Relaxed structures: Fe3Co8Pd

Biaxial strain was applied to Fe3Co8Pd in the (010) plane. Positive strain is tensile. The atoms and the rest of the lattice relaxed, so that the only stress is the imposed one.

Fe3Co8Pd (P2/m), -2% biaxial strain in the (010) plane, spin-polarized, relaxed in PBEsol (VASP):
{"group": "P2/m", "cell": {"a": 4.902, "b": 3.603, "c": 7.745, "beta": 108.41}, "sites": [["Co", "1a", 0, 0, 0], ["Co", "1f", 0, 0.5, 0.5], ["Co", "2m", 0.3315, 0, 0.6735], ["Co", "2n", 0.1691, 0.5, 0.8335], ["Co", "2n", 0.3272, 0.5, 0.1575], ["Fe", "1d", 0.5, 0, 0], ["Fe", "2m", 0.1542, 0, 0.3262], ["Pd", "1h", 0.5, 0.5, 0.5]]}

Fe3Co8Pd (P2/m), -1% biaxial strain in the (010) plane, spin-polarized, relaxed in PBEsol (VASP):
{"group": "P2/m", "cell": {"a": 4.952, "b": 3.559, "c": 7.824, "beta": 108.41}, "sites": [["Co", "1a", 0, 0, 0], ["Co", "1f", 0, 0.5, 0.5], ["Co", "2m", 0.3307, 0, 0.6741], ["Co", "2n", 0.1691, 0.5, 0.8344], ["Co", "2n", 0.328, 0.5, 0.1584], ["Fe", "1d", 0.5, 0, 0], ["Fe", "2m", 0.1538, 0, 0.3255], ["Pd", "1h", 0.5, 0.5, 0.5]]}

Fe3Co8Pd (P2/m), +1% biaxial strain in the (010) plane, spin-polarized, relaxed in PBEsol (VASP):
{"group": "P2/m", "cell": {"a": 5.052, "b": 3.469, "c": 7.982, "beta": 108.41}, "sites": [["Co", "1a", 0, 0, 0], ["Co", "1f", 0, 0.5, 0.5], ["Co", "2m", 0.3295, 0, 0.6754], ["Co", "2n", 0.1694, 0.5, 0.8359], ["Co", "2n", 0.3293, 0.5, 0.1598], ["Fe", "1d", 0.5, 0, 0], ["Fe", "2m", 0.1526, 0, 0.3242], ["Pd", "1h", 0.5, 0.5, 0.5]]}

Fe3Co8Pd (P2/m), +2% biaxial strain in the (010) plane, spin-polarized, relaxed in PBEsol (VASP):
{"group": "P2/m", "cell": {"a": 5.102, "b": 3.421, "c": 8.061, "beta": 108.41}, "sites": [["Co", "1a", 0, 0, 0], ["Co", "1f", 0, 0.5, 0.5], ["Co", "2m", 0.3291, 0, 0.6762], ["Co", "2n", 0.1698, 0.5, 0.8368], ["Co", "2n", 0.3298, 0.5, 0.1605], ["Fe", "1d", 0.5, 0, 0], ["Fe", "2m", 0.152, 0, 0.3235], ["Pd", "1h", 0.5, 0.5, 0.5]]}

Fe3Co8Pd (P2/m), +2% biaxial strain in the (010) plane, other dimensions held, spin-polarized, relaxed in PBEsol (VASP):
{"group": "P2/m", "cell": {"a": 5.102, "b": 3.514, "c": 8.061, "beta": 108.41}, "sites": [["Co", "1a", 0, 0, 0], ["Co", "1f", 0, 0.5, 0.5], ["Co", "2m", 0.3294, 0, 0.6757], ["Co", "2n", 0.1696, 0.5, 0.8359], ["Co", "2n", 0.3291, 0.5, 0.1596], ["Fe", "1d", 0.5, 0, 0], ["Fe", "2m", 0.1526, 0, 0.324], ["Pd", "1h", 0.5, 0.5, 0.5]]}
